Relaxed structures: Mo9PtNiCu

In Mo9PtNiCu, every Ni atom was replaced by Ti, Co or Ru. Each began in the structure of Mo9PtNiCu, and the atoms and the lattice relaxed within its symmetry.

Mo9PtTiCu (P4mm), held on the lattice of Mo9PtNiCu, relaxed in PBEsol (GPAW):
{"group": "P4mm", "cell": {"a": 3.873, "c": 11.583}, "sites": [["Cu", "1a", 0, 0, 0.6628], ["Mo", "1b", 0.5, 0.5, 0.343], ["Mo", "1b", 0.5, 0.5, 0.6617], ["Mo", "1b", 0.5, 0.5, 0.997], ["Mo", "2c", 0, 0.5, 0.1758], ["Mo", "2c", 0, 0.5, 0.5055], ["Mo", "2c", 0, 0.5, 0.8177], ["Pt", "1a", 0, 0, 0.3386], ["Ti", "1a", 0, 0, 0.9988]]}
